Crystal record: Sn3As2Se6 (P-3)

The starting structure is a calculated one from the Alexandria database (agm002199177).

We optimised the atoms and lattice with plane-wave r2SCAN in VASP, keeping the symmetry. We then ran the hybrid HSE06 (VASP) on the result. For comparison we relaxed it with PBEsol (VASP) and the machine-learned potential PET-MAD-S 1.6.

Computing times, on virtual CPUs of a shared Intel Xeon server
Method | k-points | One run
r2SCAN (VASP) | 5×5×5 | not given
r2SCAN (GPAW) | 5×5×5 | 2 min on 8 CPUs
PBEsol (VASP) | 5×5×5 | not given
LAK (VASP) | 5×5×5 | not given
r2SCAN-L (VASP) | 5×5×5 | not given
HSE06 (VASP) | 6×6×6 | not given
PET-MAD-S 1.6 | n/a | under 1 s on 1 CPU
One run is the wall time to compute the 11-atom cell from scratch, at fixed geometry with those k-points, plus any analysis of its bands, orbitals and charges, which differs between methods. HSE06 (VASP) takes its exact exchange from every second k-point along each axis.

The density of states is a broadened average over interpolated bands, and can be 20% or more from the value at the Fermi level itself. A review of the runs doubts the band gap from r2SCAN (VASP), as the k-points may have missed a band edge, or a crossing of bands.

Property | Method and value
Band gap (eV) | r2SCAN gives 0.12, HSE06 gives 0.34, PBEsol gives 0.00
Formation energy (eV/atom) | r2SCAN gives −0.232, PBEsol gives −0.218, PET-MAD-S 1.6 gives −0.246
Volume per atom (Å³) | r2SCAN gives 28.52, PBEsol gives 27.35, PET-MAD-S 1.6 gives 28.33
Bulk modulus (GPa) | PET-MAD-S 1.6 gives 33
Density of states within 0.4 eV of E_F (states/eV per atom) | PBEsol gives 0.18

At 0 K, PET-MAD-S 1.6 finds no imaginary vibration in a supercell of 22 atoms.

data_Sn3As2Se6
_symmetry_space_group_name_H-M 'P-3'
_symmetry_Int_Tables_number 147
_cell_length_a 7.296
_cell_length_b 7.296
_cell_length_c 6.806
_cell_angle_alpha 90
_cell_angle_beta 90
_cell_angle_gamma 120
loop_
_atom_site_label
_atom_site_fract_x
_atom_site_fract_y
_atom_site_fract_z
As1 0.3333 0.6667 0.0852
Se1 0.2771 0.3573 0.2682
Sn1 0 0 0
Sn2 0.6667 0.3333 0.4132